Relaxed structures: Mn7FeNi8

In Mn7FeNi8, every Mn atom was replaced by Co or Pt. Each began in the structure of Mn7FeNi8, and the atoms and the lattice relaxed within its symmetry.

Pt7FeNi8 (Fmmm), held on the lattice of Mn7FeNi8, spin-polarized, relaxed in PBE:
{"group": "Fmmm", "cell": {"a": 5.667, "b": 11.358, "c": 12.267}, "sites": [["Fe", "4b", 0, 0, 0.5], ["Ni", "32p", 0.2346, 0.1213, 0.3783], ["Pt", "4a", 0, 0, 0], ["Pt", "8c", 0, 0.25, 0.25], ["Pt", "8h", 0, 0.2444, 0], ["Pt", "8i", 0, 0, 0.2431]]}
